Relaxed structures: BaZrS3

Films of BaZrS3 with (11-20) faces were cut to different thicknesses. Each has the bulk's composition, and bare surfaces. Indices refer to the conventional cell of the ordered crystal (P3m1). The in-plane lattice was held at the bulk's, and all atoms relaxed.

The (11-20) surface of BaZrS3 (P3m1), 4.5 Å film, relaxed in PBEsol (VASP):
10
Lattice="7.1538 0 0 0 7.7422 0 0 0 15.2354" pbc="T T F"
S 2.472 6.831 5.246
Ba 5.309 6.069 6.063
S 4.058 3.435 6.76
S 0.511 1.889 7.042
Zr 1.958 7.584 7.363
Zr 1.958 3.713 7.873
S 0.511 5.76 8.193
S 4.058 7.306 8.475
Ba 5.309 2.197 9.173
S 2.472 2.96 9.99

The (11-20) surface of BaZrS3 (P3m1), 6.7 Å film, relaxed in PBEsol (VASP):
15
Lattice="7.1538 0 0 0 7.7422 0 0 0 17.4709" pbc="T T F"
S 0.173 3.384 5.453
Ba 5.501 5.813 6.104
S 4.057 3.224 6.346
S 2.343 6.417 6.398
Zr 1.857 3.973 6.907
S 1.7 1.936 8.735
Ba 5.719 2.409 8.735
S 0.478 5.21 8.735
Zr 2.371 7.247 8.735
S 4.795 7.255 8.735
Zr 1.857 3.973 10.564
S 4.057 3.224 11.125
S 2.343 6.417 11.073
Ba 5.501 5.813 11.366
S 0.173 3.384 12.018

The (11-20) surface of BaZrS3 (P3m1), 8.9 Å film, relaxed in PBEsol (VASP):
20
Lattice="7.1538 0 0 0 7.7422 0 0 0 19.7063" pbc="T T F"
S 2.139 6.015 5.815
Ba 5.394 6.142 5.859
S 4.172 3.461 6.38
S 0.716 1.641 6.728
Zr 1.95 3.778 7.236
Zr 1.938 7.466 7.764
S 4.336 0.14 7.938
S 0.128 5.461 8.222
Ba 5.527 2.81 9.004
S 2.315 3.089 9.476
S 2.315 6.96 10.23
Ba 5.527 6.681 10.702
S 0.128 1.59 11.484
S 4.336 4.011 11.769
Zr 1.938 3.595 11.943
Zr 1.95 7.649 12.471
S 0.716 5.512 12.978
S 4.172 7.332 13.326
Ba 5.394 2.27 13.848
S 2.139 2.144 13.892
